Relaxed structures: CsCdN3O6

In CsCdN3O6, every N atom was replaced by P or As. Each began in the structure of CsCdN3O6, and the atoms and the lattice relaxed within its symmetry.

CsCdN3O6 (R3), relaxed in LDA (SIESTA):
{"group": "R3", "cell": {"a": 7.46, "c": 9.035}, "sites": [["Cd", "3a", 0, 0, 0.9803], ["Cs", "3a", 0, 0, 0.4432], ["N", "9b", 0.0578, 0.5488, 0.4728], ["O", "9b", 0.0463, 0.4359, 0.3661], ["O", "9b", 0.1023, 0.6673, 0.8297]]}

CsCdP3O6 (R3), relaxed in r2SCAN (VASP):
{"group": "R3", "cell": {"a": 9.432, "c": 7.481}, "sites": [["Cd", "3a", 0, 0, 0.9538], ["Cs", "3a", 0, 0, 0.4689], ["O", "9b", 0.0293, 0.341, 0.3332], ["O", "9b", 0.1877, 0.7465, 0.8262], ["P", "9b", 0.0338, 0.4482, 0.5095]]}

CsCdP3O6 (R3), relaxed in LDA (SIESTA):
{"group": "R3", "cell": {"a": 9.027, "c": 7.434}, "sites": [["Cd", "3a", 0, 0, 0.947], ["Cs", "3a", 0, 0, 0.4676], ["O", "9b", 0.0352, 0.3413, 0.3342], ["O", "9b", 0.1782, 0.7326, 0.8262], ["P", "9b", 0.0357, 0.4539, 0.5112]]}

CsCdAs3O6 (R3), relaxed in LDA (SIESTA):
{"group": "R3", "cell": {"a": 9.297, "c": 7.927}, "sites": [["As", "9b", 0.0493, 0.4638, 0.5091], ["Cd", "3a", 0, 0, 0.0093], ["Cs", "3a", 0, 0, 0.4581], ["O", "9b", 0.0515, 0.3496, 0.3207], ["O", "9b", 0.1672, 0.72, 0.8242]]}
